Relaxed structures: Li2TaNbO6

In Li2TaNbO6, one Nb atom in 4 was replaced by Zr or Hf. All runs used one cell of 40 atoms, in which the atoms and the lattice relaxed.

Zr substituting for Nb in Li2TaNbO6 (R-3), 1 in 4, spin-polarized, relaxed in PBE (VASP):
{"group": "R-3", "cell": {"a": 10.454, "c": 13.959}, "sites": [["Li", "6c", 0, 0, 0.2233], ["Li", "18f", 0.0047, 0.5045, 0.2743], ["Nb", "9e", 0, 0.5, 0], ["O", "18f", 0.0001, 0.8101, 0.2507], ["O", "18f", 0.0068, 0.6934, 0.7432], ["O", "18f", 0.0177, 0.8481, 0.9117], ["O", "18f", 0.0279, 0.1681, 0.4175], ["Ta", "3b", 0, 0, 0.5], ["Ta", "9d", 0, 0.5, 0.5], ["Zr", "3a", 0, 0, 0]]}

Hf substituting for Nb in Li2TaNbO6 (R-3), 1 in 4, spin-polarized, relaxed in PBE (VASP):
{"group": "R-3", "cell": {"a": 10.447, "c": 13.937}, "sites": [["Hf", "3a", 0, 0, 0], ["Li", "6c", 0, 0, 0.2233], ["Li", "18f", 0.0036, 0.5039, 0.2744], ["Nb", "9e", 0, 0.5, 0], ["O", "18f", 0.0002, 0.1899, 0.7492], ["O", "18f", 0.006, 0.6929, 0.7438], ["O", "18f", 0.019, 0.8498, 0.9127], ["O", "18f", 0.0271, 0.168, 0.4174], ["Ta", "3b", 0, 0, 0.5], ["Ta", "9d", 0, 0.5, 0.5]]}
